Relaxed structures: TiTaC2

One point defect at a time was put into TiTaC2: C vacancy (next to 6 Ta); Ti vacancy. The perfect cell has 32 atoms. Its lattice was held, and the atoms relaxed.

A neutral C vacancy (next to 6 Ta) in TiTaC2 (R-3m), 32-atom cell, relaxed in PBEsol (Quantum ESPRESSO):
{"group": "R-3m", "cell": {"a": 6.193, "c": 30.198}, "sites": [["C", "3b", 0, 0, 0.5], ["C", "6c", 0, 0, 0.2499], ["C", "9d", 0, 0.5, 0.5], ["C", "9e", 0, 0.5, 0], ["C", "18h", 0, 0.5, 0.7517], ["Ta", "6c", 0, 0, 0.376], ["Ta", "18h", 0.0045, 0.5023, 0.3767], ["Ti", "6c", 0, 0, 0.1262], ["Ti", "18h", 0.0017, 0.5008, 0.1264]]}

A neutral Ti vacancy in TiTaC2 (R-3m), 32-atom cell, relaxed in PBEsol (Quantum ESPRESSO):
{"group": "R3m", "cell": {"a": 6.193, "c": 30.198}, "sites": [["C", "3a", 0, 0, 0.0002], ["C", "3a", 0, 0, 0.248], ["C", "3a", 0, 0, 0.4995], ["C", "3a", 0, 0, 0.7522], ["C", "9b", 0.0005, 0.5002, 0.2486], ["C", "9b", 0.0086, 0.5043, 0.5011], ["C", "9b", 0.1674, 0.3347, 0.3331], ["C", "9b", 0.1692, 0.3385, 0.0836], ["Ta", "3a", 0, 0, 0.3765], ["Ta", "3a", 0, 0, 0.623], ["Ta", "9b", 0.1668, 0.3337, 0.9563], ["Ta", "9b", 0.169, 0.338, 0.7119], ["Ti", "3a", 0, 0, 0.8737], ["Ti", "9b", 0.0051, 0.5026, 0.8717], ["Ti", "9b", 0.1678, 0.3357, 0.4605]]}
